Relaxed structures: Ag2CdSn

Biaxial strain was applied to Ag2CdSn in the (10-10) plane. Positive strain is tensile. The atoms and the rest of the lattice relaxed, so that the only stress is the imposed one.

Ag2CdSn (P3m1), -1.5% biaxial strain in the (10-10) plane, relaxed in PBE (VASP):
{"group": "Cm", "cell": {"a": 5.662, "b": 3.144, "c": 9.628, "beta": 90.08}, "sites": [["Ag", "2a", 0.004, 0, 0.2646], ["Ag", "2a", 0.3299, 0, 0.4932], ["Cd", "2a", 0.0017, 0, 0.7298], ["Sn", "2a", 0.3312, 0, 0.0123]]}

Ag2CdSn (P3m1), +1.5% biaxial strain in the (10-10) plane, relaxed in PBE (VASP):
{"group": "Cm", "cell": {"a": 5.369, "b": 3.24, "c": 9.922, "beta": 90.03}, "sites": [["Ag", "2a", 0.0055, 0, 0.7337], ["Ag", "2a", 0.161, 0.5, 0.5081], ["Cd", "2a", 0.4997, 0.5, 0.2727], ["Sn", "2a", 0.1671, 0.5, 0.9855]]}

Ag2CdSn (P3m1), +3% biaxial strain in the (10-10) plane, relaxed in PBE (VASP):
{"group": "Cm", "cell": {"a": 5.282, "b": 3.288, "c": 10.069, "beta": 91.19}, "sites": [["Ag", "2a", 0.0162, 0, 0.7331], ["Ag", "2a", 0.151, 0.5, 0.5092], ["Cd", "2a", 0.4808, 0.5, 0.2741], ["Sn", "2a", 0.1853, 0.5, 0.9836]]}

Ag2CdSn (P3m1), +3% biaxial strain in the (10-10) plane, other dimensions held, relaxed in PBE (VASP):
{"group": "Cm", "cell": {"a": 5.528, "b": 3.288, "c": 10.068, "beta": 90.0}, "sites": [["Ag", "2a", 0.0039, 0, 0.2675], ["Ag", "2a", 0.1632, 0.5, 0.4905], ["Cd", "2a", 0.4973, 0.5, 0.725], ["Sn", "2a", 0.169, 0.5, 0.0169]]}
